Relaxed structures: Mg5Se2Te3

In Mg5Se2Te3, one Mg atom in 15 (site 3 of 3) was replaced by Mn, In or Hg. All runs used one cell of 30 atoms, in which the atoms and the lattice relaxed.

Mg5Se2Te3 (C2/m), relaxed in r2SCAN (VASP):
{"group": "C2/m", "cell": {"a": 7.051, "b": 4.071, "c": 16.79, "beta": 98.06}, "sites": [["Mg", "2a", 0, 0, 0], ["Mg", "4i", 0.0966, 0.5, 0.7897], ["Mg", "4i", 0.2018, 0, 0.6053], ["Se", "4i", 0.1009, 0, 0.3025], ["Te", "2d", 0, 0.5, 0.5], ["Te", "4i", 0.2016, 0.5, 0.105]]}

Mg5Se2Te3 (C2/m), relaxed in LDA (VASP):
{"group": "C2/m", "cell": {"a": 6.955, "b": 4.016, "c": 16.551, "beta": 98.07}, "sites": [["Mg", "2a", 0, 0, 0], ["Mg", "4i", 0.0965, 0.5, 0.7894], ["Mg", "4i", 0.2018, 0, 0.6055], ["Se", "4i", 0.1009, 0, 0.3026], ["Te", "2d", 0, 0.5, 0.5], ["Te", "4i", 0.2016, 0.5, 0.1051]]}

Mn substituting for Mg (site 3 of 3) in Mg5Se2Te3 (C2/m), 1 in 15, spin-polarized, relaxed in r2SCAN (VASP):
30
Lattice="-0.0003 -7.0466 -0.0003 -6.1024 -3.5236 0.0003 2.0353 -1.1751 -16.6108" pbc="T T T"
Mg -2.032 -8.222 -16.606
Mg 2.035 -8.22 -16.606
Mg 0 -4.699 -16.605
Te -4.067 -7.047 -14.866
Te 0 -7.047 -14.864
Te -2.033 -3.524 -14.863
Mg -4.068 -9.392 -13.108
Mg -2.038 -5.875 -13.108
Mg 0.005 -2.352 -13.108
Se -2.036 -8.22 -11.581
Se -4.067 -4.701 -11.581
Se 0.003 -4.697 -11.581
Mg 0.001 -7.047 -10.069
Mg -2.033 -3.524 -10.068
Mn -4.067 -7.048 -10.024
Te -4.068 -9.383 -8.32
Te -2.045 -5.879 -8.32
Te 0.012 -2.356 -8.32
Mg -2.034 -8.222 -6.558
Mg -4.068 -4.698 -6.558
Mg 0 -4.698 -6.558
Se -4.068 -7.047 -5.028
Se 0 -7.047 -5.033
Se -2.034 -3.523 -5.033
Mg -4.068 -9.395 -3.492
Mg -2.035 -5.873 -3.492
Mg 0.001 -2.349 -3.492
Te -2.034 -8.222 -1.746
Te -4.068 -4.697 -1.745
Te -0.001 -4.698 -1.746

Mn substituting for Mg (site 3 of 3) in Mg5Se2Te3 (C2/m), 1 in 15, spin-polarized, relaxed in LDA (VASP):
30
Lattice="-0.0004 -6.942 -0.0004 -6.0117 -3.4714 0.0004 2.0053 -1.1577 -16.3492" pbc="T T T"
Mg -2.003 -8.1 -16.342
Mg -4.007 -4.628 -16.338
Mg 0 -4.629 -16.338
Te -4.007 -6.943 -14.628
Te 0 -6.943 -14.615
Te -2.003 -3.471 -14.614
Mg -4.008 -9.254 -12.884
Mg -2.006 -5.787 -12.884
Mg 0.004 -2.316 -12.884
Se -2.031 -8.084 -11.376
Se -4.007 -4.661 -11.376
Se 0.028 -4.613 -11.376
Mn -4.006 -6.944 -9.885
Mg 0.001 -6.943 -9.913
Mg -2.003 -3.472 -9.913
Te -4.007 -9.216 -8.212
Te -2.039 -5.806 -8.212
Te 0.037 -2.335 -8.212
Mg -1.992 -8.106 -6.463
Mg -4.008 -4.615 -6.462
Mg -0.011 -4.635 -6.462
Se -4.008 -6.942 -4.959
Se 0 -6.943 -4.961
Se -2.003 -3.471 -4.96
Mg -4.008 -9.25 -3.446
Mg -2.009 -5.788 -3.446
Mg 0.005 -2.317 -3.445
Te -2.003 -8.1 -1.719
Te -4.007 -4.625 -1.719
Te -0.003 -4.631 -1.719

In substituting for Mg (site 3 of 3) in Mg5Se2Te3 (C2/m), 1 in 15, relaxed in r2SCAN (VASP):
30
Lattice="-0.0002 -7.0923 0.0004 -6.142 -3.5463 -0.0004 2.0457 -1.1811 -16.6765" pbc="T T T"
Mg -2.044 -8.277 -16.673
Te 0.001 -7.092 -14.961
Te -2.048 -3.548 -14.961
Te -4.095 -7.092 -14.923
Mg -4.096 -9.445 -13.2
Mg -2.058 -5.915 -13.2
Mg 0.009 -2.369 -13.2
Se -1.973 -8.317 -11.683
Se -0.076 -4.772 -11.684
Se -4.095 -4.641 -11.684
Mg 0 -7.091 -10.149
Mg -2.049 -3.547 -10.15
In -4.094 -7.093 -10
Te -4.098 -9.543 -8.303
Te -1.974 -5.865 -8.303
Te -0.075 -2.321 -8.306
Mg -2.085 -8.253 -6.539
Mg -4.095 -4.769 -6.538
Mg 0.035 -4.708 -6.537
Se -4.094 -7.093 -5.038
Se 0 -7.091 -5.026
Se -2.048 -3.547 -5.026
Mg -4.096 -9.476 -3.483
Mg -2.031 -5.899 -3.483
Mg -0.019 -2.353 -3.49
Te -2.051 -8.272 -1.752
Te -4.102 -4.738 -1.753
Te 0.005 -4.716 -1.753
Mg 0 -7.086 -0.005
Mg -2.053 -3.55 -0.006

In substituting for Mg (site 3 of 3) in Mg5Se2Te3 (C2/m), 1 in 15, relaxed in LDA (VASP):
30
Lattice="-0.0002 -6.9943 0.0005 -6.0572 -3.4973 -0.0005 2.0168 -1.1644 -16.4284" pbc="T T T"
Mg -2.014 -8.163 -16.423
Te -4.039 -6.994 -14.715
Te 0.001 -6.993 -14.725
Te -2.019 -3.499 -14.726
Mg -4.039 -9.306 -12.998
Mg -2.037 -5.838 -12.998
Mg 0.016 -2.341 -12.998
Se -1.962 -8.193 -11.504
Se -0.061 -4.697 -11.505
Se -4.039 -4.593 -11.506
Mg -0.001 -6.992 -9.999
Mg -2.021 -3.498 -9.999
In -4.037 -6.995 -9.857
Te -4.043 -9.411 -8.183
Te -1.948 -5.782 -8.183
Te -0.075 -2.288 -8.19
Mg -2.06 -8.137 -6.44
Mg -4.04 -4.708 -6.438
Mg 0.038 -4.639 -6.438
Se -4.037 -6.995 -4.954
Se 0 -6.994 -4.958
Se -2.019 -3.498 -4.959
Mg -4.039 -9.345 -3.437
Mg -2.003 -5.818 -3.437
Mg -0.019 -2.321 -3.445
Te -2.024 -8.157 -1.727
Te -4.046 -4.673 -1.728
Te 0.005 -4.651 -1.728
Mg 0 -6.986 -0.006
Mg -2.026 -3.502 -0.006

Hg substituting for Mg (site 3 of 3) in Mg5Se2Te3 (C2/m), 1 in 15, relaxed in r2SCAN (VASP):
30
Lattice="0.0007 -7.0809 -0.0014 -6.1326 -3.5398 0.0014 2.05 -1.1835 -16.6822" pbc="T T T"
Mg -2.032 -8.268 -16.672
Te 0.009 -7.082 -14.973
Te -2.039 -3.547 -14.972
Te -4.083 -7.083 -14.931
Mg -4.08 -9.431 -13.188
Mg -2.049 -5.912 -13.188
Mg 0.018 -2.37 -13.19
Se -1.96 -8.309 -11.7
Se -0.06 -4.765 -11.695
Se -4.08 -4.645 -11.694
Mg 0.004 -7.086 -10.179
Mg -2.038 -3.54 -10.177
Hg -4.091 -7.079 -9.918
Te -4.088 -9.513 -8.317
Te -1.981 -5.864 -8.317
Te -0.065 -2.322 -8.305
Mg -2.085 -8.237 -6.544
Mg -4.086 -4.767 -6.543
Mg 0.042 -4.699 -6.544
Se -4.087 -7.081 -5.039
Se 0 -7.076 -5.038
Se -2.048 -3.542 -5.037
Mg -4.088 -9.462 -3.482
Mg -2.025 -5.889 -3.482
Mg -0.018 -2.35 -3.489
Te -2.043 -8.261 -1.76
Te -4.092 -4.731 -1.759
Te 0.008 -4.711 -1.76
Mg -6.131 -10.615 0
Mg -2.049 -3.544 0

Hg substituting for Mg (site 3 of 3) in Mg5Se2Te3 (C2/m), 1 in 15, relaxed in LDA (VASP):
30
Lattice="-0.0015 -6.9749 0.0009 -6.0396 -3.4888 -0.0009 2.0089 -1.1598 -16.4608" pbc="T T T"
Mg -2.011 -8.14 -16.452
Te 0 -6.97 -14.76
Te -2.018 -3.491 -14.761
Te -4.03 -6.974 -14.742
Mg -4.028 -9.279 -13
Mg -2.033 -5.824 -13
Mg 0.014 -2.333 -13.006
Se -1.953 -8.173 -11.541
Se -0.055 -4.678 -11.531
Se -4.029 -4.59 -11.532
Mg -0.008 -6.98 -10.034
Mg -2.012 -3.48 -10.035
Hg -4.043 -6.967 -9.83
Te -4.031 -9.367 -8.217
Te -1.958 -5.777 -8.217
Te -0.072 -2.284 -8.181
Mg -2.059 -8.112 -6.456
Mg -4.025 -4.693 -6.459
Mg 0.037 -4.63 -6.458
Se -4.025 -6.977 -4.963
Se -0.001 -6.967 -4.97
Se -2.02 -3.492 -4.971
Mg -0.018 -2.315 -3.459
Mg -4.029 -9.32 -3.449
Mg -1.998 -5.802 -3.449
Te -2.016 -8.137 -1.735
Te -4.034 -4.662 -1.735
Te 0.005 -4.639 -1.734
Mg -0.001 -6.968 -0.002
Mg -2.019 -3.492 -0.003
